Relaxed structures: Pb2CdS3

Films of Pb2CdS3 with (001) faces were cut to different thicknesses. Each has the bulk's composition, and bare surfaces. Indices refer to the conventional cell of the ordered crystal (Immm). The in-plane lattice was held at the bulk's, and all atoms relaxed.

The (001) surface of Pb2CdS3 (Immm), 6.1 Å film, relaxed in r2SCAN (VASP):
6
Lattice="5.8941 0 0 0 4.0581 0 0 0 17.0528" pbc="T T F"
Pb 2.947 2.029 6.564
S 0 2.029 6.752
Cd 0 0 8.526
S 2.947 0 8.526
S 0 2.029 10.301
Pb 2.947 2.029 10.489

The (001) surface of Pb2CdS3 (Immm), 6.1 Å film, relaxed in PBEsol (VASP):
6
Lattice="5.8304 0 0 0 4.0231 0 0 0 17.0528" pbc="T T F"
Pb 2.915 2.012 6.568
S 0 2.012 6.779
Cd 0 0 8.526
S 2.915 0 8.526
S 0 2.012 10.274
Pb 2.915 2.012 10.485

The (001) surface of Pb2CdS3 (Immm), 12.1 Å film, relaxed in r2SCAN (VASP):
12
Lattice="5.8941 0 0 0 4.0581 0 0 0 23.1179" pbc="T T F"
Pb 2.947 2.029 6.477
S 0 2.029 6.779
Cd 0 0 8.322
S 2.947 0 8.313
S 0 2.029 10.491
Pb 2.947 2.029 10.605
Pb 0 0 12.513
S 2.947 0 12.627
S 0 2.029 14.804
Cd 2.947 2.029 14.796
S 2.947 0 16.338
Pb 0 0 16.64

The (001) surface of Pb2CdS3 (Immm), 12.1 Å film, relaxed in PBEsol (VASP):
12
Lattice="5.8304 0 0 0 4.0231 0 0 0 23.1179" pbc="T T F"
Pb 2.915 2.012 6.559
S 0 2.012 6.852
Cd 0 0 8.398
S 2.915 0 8.395
S 0 2.012 10.485
Pb 2.915 2.012 10.614
Pb 0 0 12.504
S 2.915 0 12.633
S 0 2.012 14.723
Cd 2.915 2.012 14.72
S 2.915 0 16.266
Pb 0 0 16.559

The (001) surface of Pb2CdS3 (Immm), 18.2 Å film, relaxed in r2SCAN (VASP):
18
Lattice="5.8941 0 0 0 4.0581 0 0 0 29.1829" pbc="T T F"
Pb 2.947 2.029 6.481
S 0 2.029 6.718
Cd 0 0 8.317
S 2.947 0 8.344
S 0 2.029 10.345
Pb 2.947 2.029 10.542
Pb 0 0 12.512
S 2.947 0 12.725
S 0 2.029 14.591
Cd 2.947 2.029 14.591
S 2.947 0 16.458
Pb 0 0 16.671
Pb 2.947 2.029 18.641
S 0 2.029 18.838
S 2.947 0 20.839
Cd 0 0 20.866
S 0 2.029 22.465
Pb 2.947 2.029 22.702

The (001) surface of Pb2CdS3 (Immm), 18.2 Å film, relaxed in PBEsol (VASP):
18
Lattice="5.8304 0 0 0 4.0231 0 0 0 29.1829" pbc="T T F"
Pb 2.915 2.012 6.595
S 0 2.012 6.826
Cd 0 0 8.419
S 2.915 0 8.452
S 0 2.012 10.396
Pb 2.915 2.012 10.603
Pb 0 0 12.535
S 2.915 0 12.756
S 0 2.012 14.591
Cd 2.915 2.012 14.591
S 2.915 0 16.427
Pb 0 0 16.647
Pb 2.915 2.012 18.58
S 0 2.012 18.787
S 2.915 0 20.73
Cd 0 0 20.764
S 0 2.012 22.357
Pb 2.915 2.012 22.587
